Trigonal WMoGe2 from first principles

This crystal was built from WMoAs2 (P-3m1; itself made from MoN by substitution) by replacing As by Ge.

How was it computed?
The geometry is from PBEsol (VASP, 500 eV cutoff) under symmetry constraints. Values from the machine-learned potential PET-OMat-S follow a separate relaxation.

Computing times, on virtual CPUs of a shared server
Method | k-points | One run
PBEsol (VASP) | 12×12×5 | 72 s on 1 CPU
r2SCAN (VASP) | 12×12×5 | 5.5 min on 1 CPU
PET-OMat-S | n/a | under 1 s on 1 CPU
One run is the wall time to compute the 4-atom cell from scratch, at fixed geometry with those k-points, plus any analysis of its bands, orbitals and charges, which differs between methods.

The density of states is a broadened average over interpolated bands, and can be 20% or more from the value at the Fermi level itself. The Fermi velocity is from interpolated bands, which at times puts it 10 to 20% too low.

Where are the atoms?
{"space_group": "P-3m1 (No. 164)", "abc_angstrom": [3.144, 3.144, 7.262], "angles": [90, 90, 120], "sites": [["Ge", "2d", 0.6667, 0.3333, 0.252], ["Mo", "1b", 0, 0, 0.5], ["W", "1a", 0, 0, 0]]}

What does the calculation predict?
Property | PBEsol | PET-OMat-S
Formation energy (eV/atom) | 0.032 | 0.105
Volume per atom (Å³) | 15.54 | 15.85
Bulk modulus (GPa) | n/a | 194
Density of states at E_F (states/eV per atom) | 0.50 | n/a
Mean Fermi velocity (10⁵ m/s) | 3.7 | n/a

It has no band gap in PBEsol, and the states at the Fermi level are mainly Mo d and W d.

What is known of its stability?
At 0 K, PET-OMat-S finds no imaginary vibration in a supercell of 64 atoms. In PBEsol it is unstable against its elements.